Relaxed structures: Ti2W5

The amount of Zr in Ti2W5 was varied, by putting it in place of one Ti atom in cells of 28 and 14 atoms. In each cell the atoms and the lattice relaxed.

Zr substituting for Ti in Ti2W5 (Fmmm), 12.5% Zr, relaxed in r2SCAN (VASP):
28
Lattice="5.5263 0.0094 0.0033 -1.8754 5.1983 -0.0033 -1.8411 1.2907 15.7585" pbc="T T T"
Ti 3.678 1.305 2.245
Zr -0.022 3.899 2.239
Ti 0.915 1.299 2.263
Ti 2.741 3.905 2.263
W -0.941 2.586 4.573
W 1.836 2.597 4.566
W -1.877 5.2 4.564
W 0.899 5.21 4.573
W 0.918 1.299 6.785
W 3.681 1.303 6.786
W -0.02 3.898 6.785
W 2.743 3.902 6.785
W -0.933 2.596 9.009
W 1.831 2.6 9.009
W -1.872 5.196 9.006
W 0.892 5.199 9.009
W 0.918 1.298 11.227
W 3.681 1.303 11.226
W -0.019 3.897 11.222
W 2.743 3.902 11.227
Ti -0.932 2.593 13.475
Ti 1.831 2.6 13.491
Ti -1.868 5.193 13.486
Ti 0.895 5.2 13.475
W 0.929 1.306 15.708
W 3.68 1.304 15.722
W -0.01 3.891 15.718
W 2.74 3.889 15.708

Zr substituting for Ti in Ti2W5 (Fmmm), 12.5% Zr, relaxed in PBEsol (VASP):
28
Lattice="5.4929 0.0005 0.0028 -1.8724 5.1639 -0.0028 -1.8334 1.2853 15.6359" pbc="T T T"
Ti 0.907 1.289 2.231
Ti 3.653 1.29 2.219
Zr -0.029 3.872 2.215
Ti 2.718 3.872 2.231
W -0.94 2.57 4.526
W 1.819 2.576 4.517
W -1.876 5.166 4.515
W 0.884 5.172 4.526
W 0.909 1.288 6.728
W 3.655 1.289 6.729
W -0.027 3.87 6.727
W 2.719 3.87 6.728
W -0.932 2.58 8.944
W 1.815 2.579 8.943
W -1.869 5.162 8.941
W 0.878 5.161 8.944
W -0.026 3.869 11.149
W 0.91 1.288 11.152
W 3.657 1.288 11.153
W 2.72 3.87 11.152
Ti -0.93 2.577 13.384
Ti 1.816 2.579 13.393
Ti -1.866 5.159 13.391
Ti 0.881 5.16 13.384
W 0.92 1.296 15.583
W 3.655 1.289 15.598
W -0.018 3.864 15.595
W 2.716 3.857 15.583

Zr substituting for Ti in Ti2W5 (Fmmm), 25% Zr, relaxed in r2SCAN (VASP):
14
Lattice="1.8251 2.6034 0 3.7095 -2.6005 0 1.8547 -1.3003 -15.8767" pbc="T T T"
Zr 3.709 -2.601 -13.624
Ti 2.767 0.001 -13.58
W 1.855 -1.3 -11.236
W 4.622 -1.299 -11.221
W 3.709 -2.601 -9.017
W 2.767 0.001 -9.017
W 1.855 -1.3 -6.793
W 4.622 -1.299 -6.79
W 3.709 -2.601 -4.58
W 2.767 0.001 -4.573
Ti 1.855 -1.3 -2.304
Ti 4.622 -1.299 -2.333
W 3.709 -2.601 -0.08
W 2.767 0.001 -0.11

Zr substituting for Ti in Ti2W5 (Fmmm), 25% Zr, relaxed in PBEsol (VASP):
14
Lattice="1.8104 2.5825 0 3.69 -2.5868 0 1.845 -1.2934 -15.7513" pbc="T T T"
Zr 3.69 -2.587 -13.52
Ti 2.75 -0.002 -13.491
W 1.845 -1.293 -11.161
W 4.595 -1.296 -11.142
W 3.69 -2.587 -8.949
W 2.75 -0.002 -8.949
W 1.845 -1.293 -6.733
W 4.595 -1.296 -6.73
W 3.69 -2.587 -4.527
W 2.75 -0.002 -4.524
Ti 1.845 -1.293 -2.285
Ti 4.595 -1.296 -2.303
W 3.69 -2.587 -0.083
W 2.75 -0.002 -0.112
